Relaxed structures: La2YLuO6

Biaxial strain was applied to La2YLuO6 in the (001) plane. Positive strain is tensile. Indices refer to the conventional cell of the ordered crystal (P21/c). The atoms and the rest of the lattice relaxed, so that the only stress is the imposed one.

La2YLuO6 (P21/c), +1% biaxial strain in the (001) plane, relaxed in PBE (VASP):
{"group": "P2_1/c", "cell": {"a": 5.92, "b": 6.119, "c": 10.278, "beta": 125.13}, "sites": [["La", "4e", 0.2378, 0.0476, 0.2506], ["Lu", "2c", 0, 0, 0.5], ["O", "4e", 0.1227, 0.1964, 0.9336], ["O", "4e", 0.2401, 0.6904, 0.9356], ["O", "4e", 0.3731, 0.0572, 0.7466], ["Y", "2b", 0.5, 0, 0]]}

La2YLuO6 (P21/c), +2% biaxial strain in the (001) plane, relaxed in PBE (VASP):
{"group": "P2_1/c", "cell": {"a": 5.979, "b": 6.18, "c": 10.248, "beta": 125.65}, "sites": [["La", "4e", 0.2602, 0.0469, 0.2508], ["Lu", "2c", 0, 0, 0.5], ["O", "4e", 0.12, 0.0584, 0.7467], ["O", "4e", 0.2511, 0.6937, 0.5644], ["O", "4e", 0.3689, 0.1873, 0.562], ["Y", "2b", 0.5, 0, 0]]}

La2YLuO6 (P21/c), +3% biaxial strain in the (001) plane, relaxed in PBE (VASP):
{"group": "P2_1/c", "cell": {"a": 6.037, "b": 6.24, "c": 10.218, "beta": 126.1}, "sites": [["La", "4e", 0.2564, 0.0462, 0.2509], ["Lu", "2c", 0, 0, 0.5], ["O", "4e", 0.1205, 0.0594, 0.7469], ["O", "4e", 0.246, 0.6906, 0.562], ["O", "4e", 0.369, 0.1838, 0.5595], ["Y", "2b", 0.5, 0, 0]]}

La2YLuO6 (P21/c), +3% biaxial strain in the (001) plane, other dimensions held, relaxed in PBE (VASP):
{"group": "P2_1/c", "cell": {"a": 6.037, "b": 6.24, "c": 10.409, "beta": 125.34}, "sites": [["La", "4e", 0.2417, 0.0435, 0.2509], ["Lu", "2c", 0, 0, 0.5], ["O", "4e", 0.1214, 0.193, 0.9348], ["O", "4e", 0.2448, 0.6865, 0.9374], ["O", "4e", 0.3725, 0.0585, 0.7465], ["Y", "2b", 0.5, 0, 0]]}
